Relaxed structures: PdNiSi2

Films of PdNiSi2 with (110) faces were cut to different thicknesses. Each has the bulk's composition, and bare surfaces. Indices refer to the conventional cell of the ordered crystal (Pmm2). On the tetragonal axes of the simpler crystal in which Ni and Pd aren't told apart, (110) is of the type {110}. The in-plane lattice was held at the bulk's, and all atoms relaxed.

PdNiSi2 (Pmm2), relaxed in r2SCAN (VASP):
{"group": "Pmm2", "cell": {"a": 3.213, "b": 3.269, "c": 4.887}, "sites": [["Ni", "1a", 0, 0, 0.3261], ["Pd", "1d", 0.5, 0.5, 0.6556], ["Si", "1a", 0, 0, 0.8565], ["Si", "1d", 0.5, 0.5, 0.1617]]}

PdNiSi2 (Pmm2), relaxed in PBEsol (VASP):
{"group": "Pmm2", "cell": {"a": 3.196, "b": 3.246, "c": 4.894}, "sites": [["Ni", "1a", 0, 0, 0.3273], ["Pd", "1d", 0.5, 0.5, 0.6548], ["Si", "1a", 0, 0, 0.8556], ["Si", "1d", 0.5, 0.5, 0.1623]]}

The (110) surface of PdNiSi2 (Pmm2), 4.6 Å film, relaxed in r2SCAN (VASP):
8
Lattice="4.5836 0 0 0 4.8877 0 0 0 15.2763" pbc="T T F"
Pd 4.462 1.632 6.337
Si 4.462 4.084 6.54
Si 2.17 0.772 6.572
Ni 2.17 3.288 6.619
Si 4.462 0.772 8.705
Ni 4.462 3.288 8.658
Si 2.17 4.084 8.736
Pd 2.17 1.632 8.939

The (110) surface of PdNiSi2 (Pmm2), 4.6 Å film, relaxed in PBEsol (VASP):
8
Lattice="4.5555 0 0 0 4.8935 0 0 0 15.2763" pbc="T T F"
Pd 4.435 1.641 6.35
Si 4.435 4.091 6.518
Si 2.157 0.773 6.576
Ni 2.157 3.281 6.644
Ni 4.435 3.281 8.632
Si 4.435 0.773 8.701
Si 2.157 4.091 8.758
Pd 2.157 1.641 8.926

The (110) surface of PdNiSi2 (Pmm2), 6.8 Å film, relaxed in r2SCAN (VASP):
12
Lattice="4.5836 0 0 0 4.8877 0 0 0 17.5527" pbc="T T F"
Si 2.13 0.735 6.424
Pd 4.421 1.662 6.507
Si 4.421 4.089 6.538
Ni 2.13 3.304 6.611
Si 4.421 0.713 8.776
Pd 2.13 1.637 8.776
Ni 4.421 3.296 8.776
Si 2.13 4.099 8.776
Ni 2.13 3.304 10.941
Pd 4.421 1.662 11.045
Si 4.421 4.089 11.015
Si 2.13 0.735 11.129

The (110) surface of PdNiSi2 (Pmm2), 6.8 Å film, relaxed in PBEsol (VASP):
12
Lattice="4.5555 0 0 0 4.8935 0 0 0 17.5527" pbc="T T F"
Si 2.117 0.741 6.436
Pd 4.394 1.667 6.522
Si 4.394 4.09 6.54
Ni 2.117 3.3 6.619
Si 4.394 0.719 8.776
Pd 2.117 1.645 8.776
Ni 4.394 3.297 8.776
Si 2.117 4.103 8.776
Ni 2.116 3.3 10.934
Pd 4.394 1.667 11.03
Si 4.394 4.09 11.012
Si 2.116 0.741 11.116

The (110) surface of PdNiSi2 (Pmm2), 9.1 Å film, relaxed in r2SCAN (VASP):
16
Lattice="4.5836 0 0 0 4.8877 0 0 0 19.829" pbc="T T F"
Si 2.088 0.745 6.438
Pd 4.38 1.655 6.439
Si 4.38 4.07 6.52
Ni 2.088 3.279 6.591
Si 4.38 0.715 8.669
Si 2.089 4.107 8.708
Ni 4.381 3.324 8.81
Pd 2.089 1.656 8.861
Pd 4.381 1.656 10.968
Ni 2.089 3.324 11.019
Si 4.381 4.107 11.121
Si 2.089 0.715 11.16
Ni 4.381 3.279 13.238
Si 2.09 4.07 13.309
Si 4.381 0.745 13.391
Pd 2.09 1.655 13.39

The (110) surface of PdNiSi2 (Pmm2), 9.1 Å film, relaxed in PBEsol (VASP):
16
Lattice="4.5555 0 0 0 4.8935 0 0 0 19.829" pbc="T T F"
Si 2.075 0.75 6.455
Pd 4.353 1.666 6.473
Si 4.353 4.077 6.524
Ni 2.075 3.278 6.613
Si 4.353 0.716 8.689
Si 2.075 4.109 8.733
Ni 4.353 3.316 8.808
Pd 2.075 1.663 8.859
Pd 4.355 1.663 10.97
Ni 2.077 3.316 11.021
Si 2.077 0.716 11.14
Si 4.355 4.109 11.096
Ni 4.355 3.278 13.216
Si 2.078 4.077 13.305
Si 4.355 0.75 13.374
Pd 2.078 1.666 13.356
